Computed properties of HfZr3SnO10 (R3m)

This crystal was modelled from HfZr3TiO10 (R3m; itself made from ZrO2 by substitution) by replacing Ti by Sn.

r2SCAN: meta-GGA DFT (VASP), gave the structure
HSE06: hybrid DFT (VASP), at the r2SCAN geometry
PBEsol: plane-wave DFT (VASP), relaxed for itself

Computing times, on virtual CPUs of a shared Intel Xeon server
Method | k-points | One run
r2SCAN (VASP) | 9×9×9 | 3.1 min on 8 CPUs
PBEsol (VASP) | 9×9×9 | 2.7 min on 6 CPUs
HSE06 (VASP) | 4×4×4 | 53 min on 16 CPUs
One run is the wall time to compute the 15-atom cell from scratch, at fixed geometry with those k-points, plus any analysis of its bands, orbitals and charges, which differs between methods. Semilocal runs correct the energies, forces and stresses of HSE06 (VASP) for a coarse k-mesh, and a single run's time leaves them out.

A machine-learned potential finds that this structure, once disturbed, distorts and gains at least 24 meV per atom. The HSE06 k-mesh is coarse, which can put its gap about 0.1 eV off.

Property | r2SCAN | HSE06 | PBEsol
Band gap (eV) | 3.50 | 4.43 | 2.86
Formation energy (eV/atom) | −3.337 | n/a | −3.143
Volume per atom (Å³) | 10.92 | n/a | 10.82
Harmonic-mean electron mass (m_e) | 2.173 | n/a | 2.035
Harmonic-mean hole mass (m_e) | 0.87 | n/a | 0.86

In r2SCAN the gap is indirect; the valence edge is mainly O p; the conduction edge is mainly Sn s and O p.

At 0 K, the machine-learned potential SevenNet-0 finds it unstable, with imaginary vibration in a supercell of 60 atoms (down to 223i cm⁻¹).

The crystal is trigonal (R3m). Its primitive cell in extended XYZ format, in Å:
15
Lattice="1.7876 3.0962 0 -1.7876 3.0962 0 0 -2.0641 14.7926" pbc="T T T"
O 0 2.064 0.721
O 0 0 2.191
O 0 4.128 3.676
O 0 2.064 5.158
O 0 0 6.669
O 0 4.128 8.14
O 0 2.064 9.635
O 0 0 11.108
O 0 4.128 12.605
O 0 2.064 14.063
Sn 0 2.064 2.933
Zr 0 4.128 5.919
Zr 0 0 8.887
Zr 0 2.064 11.854
Hf 0 4.128 14.783

Hf has 8 O at 2.18 to 2.20 Å; Zr has 8 O at 2.19 to 2.24 Å; Sn has 8 O at 2.19 to 2.23 Å.